Magnetic moments of MnNiPO5 (C2/c)

The starting structure is that of NiCrPO5 (C2/c), with Cr replaced by Mn.

Method
VASP relaxed the atoms and the lattice in PBE+U, with PBE PAW potentials (O, P, Mn_pv, Ni_pv), a 520 eV cutoff, Gaussian smearing of 0.05 eV, U = 3.9 eV on Mn d, U = 6.2 eV on Ni d and 5×5×4 k-points along the computed cell's own vectors. r2SCAN was run once at that geometry, with no U, from the same starting spins. The spins are collinear and spin–orbit coupling is left out, so no moment has an orbital part. An atom's moment is the part within a sphere round it, so the atoms' moments needn't add up to the cell's. In a test, such moments on V to Ni lay typically 0.2 to 0.4 μB from measured ordered moments. In a test, a search of spin orders like the one below ended with antiparallel spins for three in four known antiferromagnets, and with parallel ones for seven in eight ferromagnets.

Computing times, on virtual CPUs of a shared server
Method | k-points | Work | Runs | Total CPU time
PBE+U (VASP) | 5×5×4 | 1 cell of 16 atoms, relaxed | 12 | 3.6 h
r2SCAN (VASP) | 5×5×4 | 1 cell of 16 atoms, fixed geometry | 1 | 33 min
A total includes any relaxation, mostly from another method's geometry, and further runs for band edges, spin states, other properties or references, whose cells and meshes can differ.

The PBE+U formation energy is against the pure elements, each relaxed by the same method but with no U on Mn or Ni. It includes the fitted corrections of Wang et al. (2021) that the Materials Project uses: −0.687 eV for each O, −1.668 eV for each Mn and −2.541 eV for each Ni. In a test on known compounds, such values lay typically 0.05 eV per atom from measured enthalpies, and over 0.18 in one case of ten. It doesn't show whether the crystal is stable against other compounds.

Results
Net spin moment of the 16-atom cell: PBE+U gives 4.00 μB, r2SCAN gives 4.00 μB
Formation energy: PBE+U gives −2.196 eV/atom
Volume: PBE+U gives 11.25 Å³ per atom

In PBE+U the state given has antiparallel spins that don't cancel, and a gap at the computed k-points. Its spins started with sizes of 5 μB on Mn and 1 μB on Ni. The crystal was first relaxed from a start with parallel spins, and two other patterns of signs were then tried at that geometry. The lower lay 5 meV per atom of Mn or Ni below the first state, so it was relaxed in its turn and is the one given. The first had parallel spins, with a net moment of 12.00 μB for this cell. So small a difference leaves the true order open. The relaxation kept the symmetry of the atoms and their starting spins. Any distortions of under 0.02 Å were then averaged out.

Structure
The crystal is monoclinic (C2/c). Its 16-atom cell in JSON:
{"lattice_angstrom": [[3.9326, -3.7573, -0.1221], [3.9326, 3.7573, -0.1221], [-4.0945, 0.0, 6.2202]], "species": ["O", "O", "O", "O", "O", "O", "O", "O", "O", "O", "P", "P", "Mn", "Mn", "Ni", "Ni"], "fractional": [[0.3612, 0.6388, 0.75], [0.6388, 0.3612, 0.25], [0.8039, 0.2878, 0.6132], [0.2878, 0.8039, 0.1132], [0.1961, 0.7122, 0.3868], [0.7122, 0.1961, 0.8868], [0.8082, 0.8087, 0.1109], [0.8087, 0.8082, 0.6109], [0.1918, 0.1913, 0.8891], [0.1913, 0.1918, 0.3891], [0.1255, 0.8745, 0.25], [0.8745, 0.1255, 0.75], [0.0, 0.5, 0.5], [0.5, 0.0, 0.0], [0.5, 0.5, 0.0], [0.5, 0.5, 0.5]]}

Spin moments in μB, in the same order of atoms:
PBE+U: −0.16 −0.16 0.00 0.00 0.00 0.00 −0.03 −0.03 −0.03 −0.03 0.00 0.00 3.92 3.92 −1.79 −1.79
r2SCAN: −0.16 −0.16 0.00 0.00 0.00 0.00 −0.03 −0.03 −0.03 −0.03 0.00 0.00 3.80 3.80 −1.69 −1.69